Relaxed structures: HfZrCN

In HfZrCN, one C atom in 8 was replaced by B or P. All runs used one cell of 32 atoms, in which the atoms and the lattice relaxed.

HfZrCN (I-4m2), relaxed in r2SCAN:
{"group": "I-4m2", "cell": {"a": 4.618, "c": 9.224}, "sites": [["C", "4f", 0, 0.5, 0.0023], ["Hf", "2a", 0, 0, 0], ["Hf", "2c", 0, 0.5, 0.25], ["N", "4e", 0, 0, 0.2472], ["Zr", "2b", 0, 0, 0.5], ["Zr", "2d", 0, 0.5, 0.75]]}

HfZrCN (I-4m2), relaxed in PBEsol:
{"group": "I-4m2", "cell": {"a": 4.585, "c": 9.16}, "sites": [["C", "4f", 0, 0.5, 0.0019], ["Hf", "2a", 0, 0, 0], ["Hf", "2c", 0, 0.5, 0.25], ["N", "4e", 0, 0, 0.2477], ["Zr", "2b", 0, 0, 0.5], ["Zr", "2d", 0, 0.5, 0.75]]}

HfZrCN (I-4m2), relaxed in HSE06:
{"group": "I-4m2", "cell": {"a": 4.605, "c": 9.199}, "sites": [["C", "4f", 0, 0.5, 0.0017], ["Hf", "2a", 0, 0, 0], ["Hf", "2c", 0, 0.5, 0.25], ["N", "4e", 0, 0, 0.2478], ["Zr", "2b", 0, 0, 0.5], ["Zr", "2d", 0, 0.5, 0.75]]}

HfZrCN (I-4m2), relaxed in HISS:
{"group": "I-4m2", "cell": {"a": 4.597, "c": 9.182}, "sites": [["C", "4f", 0, 0.5, 0.0017], ["Hf", "2a", 0, 0, 0], ["Hf", "2c", 0, 0.5, 0.25], ["N", "4e", 0, 0, 0.2479], ["Zr", "2b", 0, 0, 0.5], ["Zr", "2d", 0, 0.5, 0.75]]}

B substituting for C in HfZrCN (I-4m2), 1 in 8, relaxed in r2SCAN:
32
Lattice="-4.6283 -4.6294 0 -4.6283 4.6294 0 4.6283 0 -9.2416" pbc="T T T"
C -2.314 0 -9.219
C 2.314 0 -9.219
N -2.323 -2.315 -6.893
Zr 0 -2.315 -6.919
N -4.628 -0.011 -6.939
Hf -2.314 0 -6.942
N 0 0.011 -6.939
Hf 2.314 0 -6.942
N -2.305 2.315 -6.893
Zr 0 2.315 -6.93
C -4.628 -2.315 -4.606
Hf -2.314 -2.315 -4.619
Zr -4.628 0 -4.619
C -2.314 0 -4.641
Zr 0 0 -4.619
C 2.314 0 -4.641
C -4.628 2.315 -4.597
Hf -2.314 2.315 -4.619
N -2.304 -2.315 -2.351
N -2.325 2.315 -2.351
Hf -4.628 -2.315 -2.327
Zr -6.943 0 -2.298
N -4.628 0.012 -2.305
Zr -2.314 0 -2.298
N 0 -0.012 -2.305
Hf -4.628 2.315 -2.313
B -4.628 -2.315 -0.012
Hf -4.628 0.016 -0.002
Zr -6.93 2.315 -0.002
C -4.628 2.315 -0.018
Zr -2.326 2.315 -0.002
Hf -4.628 4.614 -0.002

B substituting for C in HfZrCN (I-4m2), 1 in 8, relaxed in PBEsol:
32
Lattice="-4.595 -4.5963 0 -4.595 4.5963 0 4.595 0 -9.1761" pbc="T T T"
C -2.298 0 -9.158
C 2.298 0 -9.158
Zr 0 -2.298 -6.861
N -4.595 -0.008 -6.889
Hf -2.298 0 -6.892
N 0 0.008 -6.889
Hf 2.298 0 -6.892
Zr 0 2.298 -6.877
N -2.305 -2.298 -6.85
N -2.29 2.298 -6.85
C -4.595 -2.298 -4.575
Hf -2.297 -2.298 -4.587
Zr -4.595 0 -4.587
C -2.298 0 -4.605
Zr 0 0 -4.587
C 2.298 0 -4.605
C -4.595 2.298 -4.568
Hf -2.298 2.298 -4.587
Hf -4.595 -2.298 -2.318
N -2.289 -2.298 -2.328
Zr -6.893 0 -2.284
N -4.595 0.009 -2.289
Zr -2.298 0 -2.284
N 0 -0.009 -2.289
Hf -4.595 2.298 -2.299
N -2.306 2.298 -2.328
B -4.595 -2.298 -0.01
Hf -4.595 0.02 -0.001
Zr -6.876 2.298 -0.002
C -4.595 2.298 -0.016
Zr -2.314 2.298 -0.002
Hf -4.595 4.576 -0.001

B substituting for C in HfZrCN (I-4m2), 1 in 8, relaxed in HSE06:
32
Lattice="-4.6167 -4.6176 0 -4.6167 4.6176 0 4.6167 0 -9.2176" pbc="T T T"
C -2.308 0 -9.201
C 2.308 0 -9.201
N -2.318 -2.309 -6.879
Zr 0 -2.309 -6.9
N -4.617 -0.011 -6.915
Hf -2.308 0 -6.925
N 0 0.011 -6.915
Hf 2.308 0 -6.925
N -2.299 2.309 -6.879
Zr 0 2.309 -6.912
C -4.617 -2.309 -4.599
Hf -2.308 -2.309 -4.607
Zr -4.617 0 -4.607
C -2.308 0 -4.624
Zr 0 0 -4.607
C 2.308 0 -4.624
C -4.617 2.309 -4.59
Hf -2.309 2.309 -4.607
Hf -4.617 -2.309 -2.321
N -2.298 -2.309 -2.34
Zr -6.925 0 -2.292
N -4.617 0.012 -2.305
Zr -2.308 0 -2.292
N 0 -0.012 -2.305
Hf -4.617 2.309 -2.306
N -2.319 2.309 -2.34
B -4.617 -2.309 -0.006
Hf -4.617 0.016 -0.002
Zr -6.913 2.309 -0.002
C -4.617 2.309 -0.013
Zr -2.321 2.309 -0.002
Hf -4.617 4.601 -0.002

B substituting for C in HfZrCN (I-4m2), 1 in 8, relaxed in HISS:
32
Lattice="-4.6089 -4.6096 0 -4.6089 4.6096 0 4.6089 0 -9.2016" pbc="T T T"
C -2.304 0 -9.185
C 2.304 0 -9.185
N -2.315 -2.305 -6.867
Zr 0 -2.305 -6.892
N -4.609 -0.012 -6.901
Hf -2.304 0 -6.913
N 0 0.012 -6.901
Hf 2.304 0 -6.913
N -2.294 2.305 -6.867
Zr 0 2.305 -6.902
C -4.609 -2.305 -4.592
Hf -2.304 -2.305 -4.6
Zr -4.609 0 -4.599
C -2.304 0 -4.615
Zr 0 0 -4.599
C 2.304 0 -4.615
C -4.609 2.305 -4.581
Hf -2.305 2.305 -4.6
Hf -4.609 -2.305 -2.313
N -2.293 -2.305 -2.336
Zr -6.913 0 -2.288
N -4.609 0.013 -2.302
Zr -2.304 0 -2.288
N 0 -0.013 -2.302
Hf -4.609 2.305 -2.301
N -2.316 2.305 -2.336
B -4.609 -2.305 -0.007
Hf -4.609 0.014 -0.001
Zr -6.903 2.305 -0.002
C -4.609 2.305 -0.013
Zr -2.315 2.305 -0.002
Hf -4.609 4.596 -0.001

P substituting for C in HfZrCN (I-4m2), 1 in 8, relaxed in r2SCAN:
32
Lattice="-4.6603 -4.6598 0 -4.6603 4.6598 0 4.6603 0 -9.3078" pbc="T T T"
C -2.33 0 -9.283
C 2.33 0 -9.283
Hf 0 0.11 -9.303
Zr -2.227 2.33 -9.301
Zr 2.227 2.33 -9.301
Hf 0 4.55 -9.303
N -4.66 -0.007 -6.993
Hf -2.33 0 -6.971
N 0 0.007 -6.993
Hf 2.33 0 -6.971
N -2.337 -2.33 -6.935
N -2.323 2.33 -6.935
Zr 0 2.33 -6.948
Zr 0 -2.33 -6.84
Hf -2.33 -2.33 -4.657
Zr -4.66 0.001 -4.656
C -2.33 0 -4.676
Zr 0 -0.001 -4.656
C 2.33 0 -4.676
Hf -2.331 2.33 -4.657
C 0 2.33 -4.661
C -4.66 2.33 -4.605
Hf -4.66 -2.33 -2.48
N -2.322 -2.33 -2.373
Hf -4.66 2.33 -2.36
N -2.338 2.33 -2.373
Zr -6.99 0 -2.336
N -4.66 0.008 -2.316
Zr -2.33 0 -2.336
N 0 -0.008 -2.316
P -4.66 -2.33 -0.017
C -4.66 2.33 -0.029

P substituting for C in HfZrCN (I-4m2), 1 in 8, relaxed in PBEsol:
32
Lattice="-4.6264 -4.6262 0 -4.6264 4.6262 0 4.6264 0 -9.2415" pbc="T T T"
C -2.313 0 -9.221
C 2.313 0 -9.221
Hf 0 0.107 -9.238
Zr -2.212 2.313 -9.236
Zr 2.212 2.313 -9.236
Hf 0 4.519 -9.238
N -2.32 -2.313 -6.892
N -4.626 -0.007 -6.94
Hf -2.313 0 -6.922
N 0 0.007 -6.94
Hf 2.313 0 -6.922
N -2.307 2.313 -6.892
Zr 0 2.313 -6.903
Zr 0 -2.313 -6.793
Hf -2.313 -2.313 -4.623
Zr -4.626 0.001 -4.623
C -2.313 0 -4.639
Zr 0 -0.001 -4.623
C 2.313 0 -4.639
C -4.626 2.313 -4.573
Hf -2.314 2.313 -4.623
C 0 2.313 -4.634
Hf -4.626 -2.313 -2.458
N -2.306 -2.313 -2.349
Zr -6.94 0 -2.318
N -4.626 0.007 -2.302
Zr -2.313 0 -2.318
N 0 -0.007 -2.302
Hf -4.626 2.313 -2.339
N -2.32 2.313 -2.349
P -4.626 -2.313 -0.014
C -4.626 2.313 -0.024

P substituting for C in HfZrCN (I-4m2), 1 in 8, relaxed in HSE06:
32
Lattice="-4.6475 -4.6475 0 -4.6475 4.6475 0 4.6475 0 -9.2821" pbc="T T T"
C -2.324 0 -9.263
C 2.324 0 -9.263
Hf 0 0.11 -9.279
Zr -2.219 2.324 -9.276
Zr 2.219 2.324 -9.276
Hf 0 4.537 -9.279
N -4.647 -0.007 -6.969
Hf -2.324 0 -6.953
N 0 0.007 -6.969
Hf 2.324 0 -6.953
N -2.33 -2.324 -6.921
N -2.318 2.324 -6.921
Zr 0 2.324 -6.932
Zr 0 -2.324 -6.82
C -2.324 0 -4.658
C 2.324 0 -4.658
C 0 2.324 -4.653
Hf -2.324 -2.324 -4.645
Zr -4.647 0.001 -4.643
Zr 0 -0.001 -4.643
C -4.647 2.324 -4.598
Hf -2.324 2.324 -4.645
Hf -4.647 -2.324 -2.472
N -2.317 -2.324 -2.361
Hf -4.647 2.324 -2.351
N -2.33 2.324 -2.361
Zr -6.971 0 -2.328
N -4.647 0.007 -2.313
Zr -2.324 0 -2.328
N 0 -0.007 -2.313
P -4.647 -2.324 -0.012
C -4.647 2.324 -0.024

P substituting for C in HfZrCN (I-4m2), 1 in 8, relaxed in HISS:
32
Lattice="-4.639 -4.639 0 -4.639 4.639 0 4.639 0 -9.2631" pbc="T T T"
Hf 0 0.11 -9.259
Zr -2.214 2.319 -9.257
Zr 2.214 2.319 -9.257
Hf 0 4.529 -9.259
C -2.32 0 -9.244
C 2.32 0 -9.244
N -4.639 -0.007 -6.953
N 0 0.007 -6.953
N -2.326 -2.319 -6.906
Hf -2.32 0 -6.939
Hf 2.32 0 -6.939
N -2.313 2.319 -6.906
Zr 0 2.319 -6.918
Zr 0 -2.319 -6.807
Hf -2.319 -2.319 -4.635
Zr -4.639 0.001 -4.634
C -2.32 0 -4.648
Zr 0 -0.001 -4.634
C 2.32 0 -4.648
C -4.639 2.319 -4.589
Hf -2.32 2.319 -4.635
C 0 2.319 -4.642
Hf -4.639 -2.319 -2.466
N -2.313 -2.319 -2.356
N -2.326 2.319 -2.356
Zr -6.959 0 -2.323
N -4.639 0.007 -2.31
Zr -2.32 0 -2.323
N 0 -0.007 -2.31
Hf -4.639 2.319 -2.347
P -4.639 -2.319 -0.013
C -4.639 2.319 -0.024
